Relaxed structures from a DFT study of Ni on Be's site in BeO (P63mc)

They can include metastable forms and reference structures, such as a clean host or a free molecule. Learned potentials proposed many of the starting structures, and made any amorphous part.

A periodic cell (Be51NiO52, charge +2, net moment 2 μB), relaxed in DD-RSH-CAM:
104
Lattice="6.7271 6.991 0 -2.6908 9.3213 0 4.0363 2.3303 8.741" pbc="T T T"
Be 1.391 3.959 0.011
Be 5.344 6.136 0.011
Be 0.004 6.215 0.003
Be -1.311 8.461 0.019
Be 1.339 8.538 0.003
Be 3.946 8.556 0.02
Be 0.09 10.87 0.011
Be 5.33 10.954 0.019
O 1.334 3.884 1.646
O 2.686 6.224 1.644
O 5.379 6.222 1.646
O -0.006 10.863 1.645
O 2.699 10.867 1.643
O 4.042 13.21 1.643
O 4.031 3.879 1.716
O 0.002 6.215 1.651
O -1.347 8.544 1.653
O 1.342 8.547 1.651
O 4.037 8.543 1.653
O 5.383 10.88 1.653
O 6.726 8.546 1.785
Be 2.641 3.076 2.146
Be 4.025 5.49 2.143
Be 2.744 12.398 2.137
Be 1.341 5.453 2.188
Be 0.008 7.761 2.195
Be 2.675 7.776 2.192
Be 1.357 10.087 2.188
Be 4.039 10.095 2.195
Be 6.716 10.152 2.25
Be 5.39 12.441 2.192
Be 4.04 14.756 2.191
Be 5.337 7.751 2.25
Be -1.307 10.061 2.251
O 2.686 3.103 3.82
Be 4.037 3.881 3.794
O 1.346 5.439 3.831
O 4.035 5.439 3.819
O 0 7.767 3.839
O 2.688 7.768 3.835
O 1.346 10.098 3.832
O 4.037 10.098 3.835
O 2.695 12.426 3.817
O 5.381 12.431 3.835
O 4.035 14.759 3.833
O 5.371 7.76 3.858
O 8.082 7.76 3.859
O 6.727 10.109 3.857
Be 1.335 3.903 4.367
Be 2.673 6.225 4.356
Be 5.396 6.212 4.369
Be 1.341 8.542 4.369
Be 4.026 8.547 4.378
Be 6.727 8.545 4.383
Be 0.009 10.857 4.368
Be 2.689 10.856 4.355
Be 5.372 10.882 4.377
Be 4.051 13.214 4.356
Be 6.726 13.21 4.369
Be 5.387 15.524 4.38
O 2.687 6.231 6.007
O 5.389 6.222 6.015
O 4.035 8.543 6.024
O 6.73 8.548 6.027
O 9.406 8.534 6.014
O 1.337 8.554 6.023
O 2.696 10.864 6.006
O 5.375 10.876 6.023
O 8.061 10.878 6.011
O 4.051 13.202 6.01
O 6.738 13.206 6.023
O 5.376 15.524 6.029
O 4.035 3.884 6.316
Be 4.034 5.612 6.542
Be 2.676 7.798 6.548
Be 5.39 7.792 6.549
Be 9.265 10.013 6.544
Be 1.342 10.092 6.548
Be 6.7 10.101 6.55
Be 2.841 12.339 6.538
Be 5.414 12.425 6.548
Be 8.071 12.438 6.55
Be 8.053 7.74 6.552
Be 4.048 10.077 6.551
Be 4.044 14.755 6.553
Be 6.727 14.757 6.555
O 6.72 5.425 8.221
O 4.036 5.595 8.171
O 8.054 7.735 8.218
O 2.676 7.796 8.203
O 5.392 7.787 8.203
O 9.278 10.018 8.171
O 4.045 10.079 8.205
O 6.704 10.1 8.203
O 2.825 12.349 8.169
O 5.413 12.425 8.203
O 8.089 12.426 8.208
O 6.723 14.76 8.22
O 8.067 17.104 8.207
Ni 4.034 3.883 8.732
Be 6.717 8.557 8.738
Be 6.74 13.204 8.736
Be 5.38 15.52 8.739
Be 8.067 15.545 8.736

A periodic cell (Be51NiO52, charge -2), relaxed in DD-RSH-CAM:
104
Lattice="6.7271 6.991 0 -2.6908 9.3213 0 4.0363 2.3303 8.741" pbc="T T T"
Be -1.377 8.591 0.006
Be -0.061 10.866 0.008
Be 2.703 10.862 0.001
Ni 0.365 1.339 0.261
O 1.349 3.881 1.676
O 4.036 3.88 1.655
O 0.011 6.192 1.661
O 2.693 6.21 1.66
O 5.37 6.211 1.672
O -1.318 8.462 1.696
O 1.343 8.53 1.66
O 4.008 8.539 1.659
O 0.082 10.879 1.696
O 2.712 10.868 1.66
O 5.373 10.894 1.66
O 4.025 13.204 1.654
O 6.607 8.609 1.999
Be -1.388 10.116 2.029
Be 2.693 3.089 2.193
Be 1.351 5.422 2.183
Be 4.039 5.43 2.183
Be 0.004 7.746 2.197
Be 2.684 7.766 2.181
Be 5.339 7.769 2.243
Be 1.361 10.086 2.192
Be 4.052 10.089 2.178
Be 6.705 10.127 2.244
Be 2.688 12.421 2.177
Be 5.378 12.429 2.176
Be 4.038 14.764 2.185
O 2.685 3.105 3.848
O 1.347 5.442 3.837
O 4.026 5.426 3.837
O 2.685 7.762 3.841
O 1.355 10.075 3.835
O 4.047 10.085 3.835
O 2.688 12.419 3.826
O 5.383 12.431 3.829
O 4.029 14.761 3.833
O 5.335 7.74 3.905
O 0.01 7.751 3.853
O 8.083 7.753 3.88
O 6.72 10.145 3.906
Be 6.731 8.538 4.344
Be 2.692 10.849 4.349
Be 4.045 13.214 4.346
Be 1.341 3.892 4.391
Be 4.024 3.877 4.381
Be 2.686 6.211 4.375
Be 5.373 6.203 4.389
Be 1.343 8.534 4.377
Be 4.027 8.533 4.399
Be -0.012 10.855 4.363
Be 5.375 10.882 4.396
Be 6.728 13.2 4.378
Be 5.384 15.546 4.363
O 4.033 3.879 6.01
O 2.672 6.221 6.002
O 5.398 6.208 6.014
O 1.338 8.532 6.02
O 4.028 8.534 6.041
O 6.727 8.546 6.031
O 9.421 8.527 6.002
O 2.685 10.827 5.957
O 5.362 10.879 6.037
O 8.058 10.89 6.014
O 4.069 13.222 5.954
O 6.725 13.202 6.024
O 5.386 15.528 6.021
Be 1.339 10.096 6.546
Be 2.725 12.402 6.452
Be 4.039 14.749 6.55
Be 2.672 3.094 6.584
Be 4.034 5.449 6.584
Be 2.683 7.762 6.573
Be 5.389 7.757 6.571
Be 8.076 7.765 6.561
Be 4.021 10.092 6.581
Be 6.721 10.097 6.566
Be 5.375 12.431 6.578
Be 8.075 12.426 6.562
Be 6.721 14.754 6.561
O 2.973 12.259 7.942
O 4.015 5.657 8.122
O 9.211 9.998 8.123
O 6.734 5.433 8.191
O 8.054 7.731 8.21
O 2.66 7.801 8.212
O 5.404 7.78 8.214
O 4.047 10.049 8.217
O 6.683 10.097 8.21
O 5.432 12.426 8.216
O 8.078 12.431 8.204
O 6.725 14.752 8.209
O 8.057 17.08 8.189
Be 5.348 6.179 8.735
Be 4.043 8.533 8.738
Be 6.728 8.541 8.732
Be 9.416 8.583 8.732
Be 5.364 10.869 8.734
Be 8.069 10.85 8.721
Be 9.436 13.211 8.726
Be 5.369 15.525 8.734
Be 8.063 15.551 8.736
